Relaxed structures: BaCaPb

In BaCaPb, one Pb atom in 8 was replaced by In, Sn or Bi. All runs used one cell of 24 atoms, in which the atoms and the lattice relaxed.

BaCaPb (Pnma), relaxed in PBEsol (VASP):
{"group": "Pnma", "cell": {"a": 8.791, "b": 5.308, "c": 9.621}, "sites": [["Ba", "4c", 0.0215, 0.25, 0.1832], ["Ca", "4c", 0.1462, 0.25, 0.5722], ["Pb", "4c", 0.2244, 0.75, 0.3925]]}

In substituting for Pb in BaCaPb (Pnma), 1 in 8, spin-polarized, relaxed in r2SCAN (VASP):
24
Lattice="-8.9573 5.3373 -0.0208 8.9573 5.3373 0.0208 -0.0231 -5.3373 -9.7995" pbc="T T T"
Ca -3.224 1.334 -9.122
Ca 5.743 1.334 -9.093
Pb -6.529 1.334 -8.767
Pb 2.435 1.334 -8.719
Ba -0.208 -1.341 -8.031
Ba -0.208 4.009 -8.031
Ba -4.696 4.004 -6.707
Ba 4.262 4.002 -6.686
In -2.027 1.334 -5.978
Pb 6.932 1.334 -5.943
Ca 1.28 1.334 -5.568
Ca 1.292 6.672 -5.597
Ca -1.288 -1.332 -4.17
Ca -1.288 4.001 -4.17
Pb -6.945 3.994 -3.851
Pb 2.012 4.012 -3.83
Ba -4.274 1.334 -3.136
Ba 4.664 1.334 -3.11
Ba 0.179 1.334 -1.788
Ba 0.198 6.672 -1.764
Pb -2.479 4.002 -1.06
Pb 6.478 4.004 -1.04
Ca -5.771 3.998 -0.726
Ca 3.186 4.008 -0.706

In substituting for Pb in BaCaPb (Pnma), 1 in 8, spin-polarized, relaxed in PBEsol (VASP) (doubtful):
24
Lattice="-8.8206 5.2496 -0.015 8.8206 5.2496 0.015 -0.0166 -5.2496 -9.7178" pbc="T T T"
Ca -3.16 1.312 -9.041
Ca 5.672 1.312 -9.032
Pb -6.443 1.312 -8.672
Pb 2.389 1.312 -8.622
Ba -0.203 -1.313 -7.96
Ba -0.203 3.938 -7.96
Ba -4.617 3.939 -6.64
Ba 4.203 3.936 -6.625
In -2.025 1.312 -5.95
Pb 6.815 1.312 -5.917
Ca 1.249 1.312 -5.517
Ca 1.286 6.562 -5.541
Ca -1.275 -1.295 -4.154
Ca -1.275 3.92 -4.154
Pb -6.826 3.932 -3.794
Pb 1.994 3.942 -3.779
Ba -4.193 1.312 -3.112
Ba 4.604 1.312 -3.083
Ba 0.191 1.312 -1.771
Ba 0.199 6.562 -1.758
Pb -2.426 3.939 -1.072
Pb 6.394 3.935 -1.057
Ca -5.684 3.925 -0.709
Ca 3.136 3.949 -0.694

Sn substituting for Pb in BaCaPb (Pnma), 1 in 8, relaxed in r2SCAN (VASP):
24
Lattice="-8.9384 5.3569 0.0033 8.9384 5.3569 -0.0033 0.0037 -5.3569 -9.7201" pbc="T T T"
Ca -3.169 1.339 -9.004
Ca 5.763 1.339 -9.016
Pb -6.463 1.339 -8.677
Pb 2.472 1.339 -8.682
Ba -0.191 -1.331 -7.944
Ba -0.191 4.009 -7.944
Ba -4.653 4.012 -6.626
Ba 4.285 4.024 -6.63
Sn -1.985 1.339 -5.898
Pb 6.94 1.339 -5.899
Ca 1.289 1.339 -5.567
Ca 1.29 6.696 -5.569
Ca -1.292 -1.33 -4.159
Ca -1.292 4.008 -4.159
Pb -6.939 4.018 -3.821
Pb 1.999 4.017 -3.824
Ba -4.273 1.339 -3.097
Ba 4.661 1.339 -3.088
Ba 0.192 1.339 -1.768
Ba 0.188 6.696 -1.779
Pb -2.47 4.017 -1.039
Pb 6.468 4.018 -1.042
Ca -5.762 4.016 -0.704
Ca 3.177 4.019 -0.707

Sn substituting for Pb in BaCaPb (Pnma), 1 in 8, relaxed in PBEsol (VASP):
24
Lattice="-8.7847 5.3029 0.0043 8.7847 5.3029 -0.0043 0.0048 -5.3029 -9.6086" pbc="T T T"
Ca -3.097 1.326 -8.9
Ca 5.68 1.326 -8.916
Pb -6.357 1.326 -8.572
Pb 2.422 1.326 -8.578
Ba -0.187 -1.315 -7.841
Ba -0.187 3.967 -7.841
Ba -4.571 3.97 -6.56
Ba 4.213 3.984 -6.564
Sn -1.957 1.326 -5.835
Pb 6.814 1.326 -5.835
Ca 1.279 1.326 -5.5
Ca 1.282 6.629 -5.502
Ca -1.285 -1.313 -4.116
Ca -1.285 3.964 -4.116
Pb -6.812 3.978 -3.772
Pb 1.973 3.977 -3.776
Ba -4.197 1.326 -3.053
Ba 4.581 1.326 -3.042
Ba 0.189 1.326 -1.758
Ba 0.184 6.629 -1.772
Pb -2.419 3.977 -1.031
Pb 6.365 3.977 -1.036
Ca -5.677 3.975 -0.692
Ca 3.107 3.979 -0.696

Bi substituting for Pb in BaCaPb (Pnma), 1 in 8, spin-polarized, relaxed in r2SCAN (VASP):
24
Lattice="-8.8919 5.3571 0.0024 8.8919 5.3571 -0.0024 0.0026 -5.3571 -9.7797" pbc="T T T"
Ca -3.163 1.339 -9.124
Ca 5.739 1.339 -9.075
Pb -6.432 1.339 -8.715
Pb 2.432 1.339 -8.733
Ba -0.154 -1.372 -7.998
Ba -0.154 4.05 -7.998
Ba -4.64 4.04 -6.695
Ba 4.252 3.996 -6.697
Bi -1.993 1.339 -5.93
Pb 6.884 1.339 -5.943
Ca 1.337 1.339 -5.601
Ca 1.286 6.696 -5.59
Ca -1.285 -1.385 -4.147
Ca -1.285 4.064 -4.147
Pb -6.899 4.025 -3.854
Pb 1.993 4.011 -3.857
Ba -4.304 1.339 -3.073
Ba 4.612 1.339 -3.121
Ba 0.192 1.339 -1.766
Ba 0.186 6.696 -1.773
Pb -2.44 4.012 -1.045
Pb 6.452 4.024 -1.047
Ca -5.738 4.026 -0.711
Ca 3.153 4.009 -0.714

Bi substituting for Pb in BaCaPb (Pnma), 1 in 8, spin-polarized, relaxed in PBEsol (VASP):
24
Lattice="-8.7929 5.2978 0.0041 8.7929 5.2978 -0.0041 0.0045 -5.2978 -9.6887" pbc="T T T"
Ca -3.118 1.324 -9.041
Ca 5.681 1.324 -9.001
Pb -6.363 1.324 -8.617
Pb 2.402 1.324 -8.639
Ba -0.16 -1.353 -7.934
Ba -0.16 4.001 -7.934
Ba -4.594 3.995 -6.62
Ba 4.199 3.952 -6.624
Bi -1.972 1.324 -5.894
Pb 6.801 1.324 -5.902
Ca 1.328 1.324 -5.538
Ca 1.274 6.622 -5.53
Ca -1.274 -1.362 -4.121
Ca -1.274 4.011 -4.121
Pb -6.816 3.979 -3.8
Pb 1.977 3.968 -3.804
Ba -4.247 1.324 -3.055
Ba 4.572 1.324 -3.098
Ba 0.192 6.622 -1.753
Ba 0.194 1.324 -1.74
Pb -2.41 3.967 -1.052
Pb 6.383 3.979 -1.056
Ca -5.678 3.981 -0.693
Ca 3.115 3.966 -0.697
